Crystal record: NbTaP4 (C2/m)

NbTaP4 was modelled from NbMoP4 (C2/m; itself made from NbP2 by substitution) by replacing Mo by Ta.

How was it computed?
We optimised the atoms and lattice with plane-wave r2SCAN in VASP, keeping the symmetry. For comparison we relaxed it with PBEsol (GPAW), the machine-learned potential PET-MAD-S 1.6 and BEEF-vdW (VASP).

Computing times, on virtual CPUs of a shared AMD EPYC server
Method | k-points | One run
r2SCAN (VASP) | 10×10×2 | not given
PBEsol (GPAW) | 10×10×2 | 3.9 min on 2 CPUs
BEEF-vdW (VASP) | 10×10×2 | not given
PET-MAD-S 1.6 | n/a | under 1 s on 1 CPU
One run is the wall time to compute the 12-atom cell from scratch, at fixed geometry with those k-points, plus any analysis of its bands, orbitals and charges, which differs between methods.

The formation energy's elemental references include orthorhombic P. BEEF-vdW is a GGA with nonlocal correlation for dispersion forces, fitted with surface chemistry in mind. The density of states is a broadened average over interpolated bands, and can be 20% or more from the value at the Fermi level itself.

Where are the atoms?
The crystal is monoclinic (C2/m). Its primitive cell in extended XYZ format, in Å:
12
Lattice="4.4303 -1.6462 0.0014 4.4303 1.6462 0.0014 -1.5162 0 13.1573" pbc="T T T"
P 0.463 0 7.233
P 1.695 0 12.505
P 6.59 0 9.693
P 4.428 0 10.032
P 5.649 0 0.655
P 6.881 0 5.927
P 2.917 0 3.128
P 0.755 0 3.467
Nb -0.836 0 11.834
Nb 8.18 0 1.326
Ta 2.989 0 7.895
Ta 4.355 0 5.265

What does the calculation predict?
Method | Formation energy (eV/atom) | Volume per atom (Å³) | Bulk modulus (GPa) | Density of states within 0.4 eV of E_F (states/eV per atom)
r2SCAN | −0.757 | 15.99 | n/a | 0.09
PBEsol | −0.794 | 15.61 | n/a | 0.11
PET-MAD-S 1.6 | −0.757 | 16.04 | 139 | n/a
BEEF-vdW | −0.669 | 16.07 | n/a | 0.11

It has no band gap in r2SCAN, and the states at the Fermi level are mainly P p, Ta d and Nb d.

What is known of its stability?
At 0 K, PET-MAD-S 1.6 finds no imaginary vibration in a supercell of 48 atoms.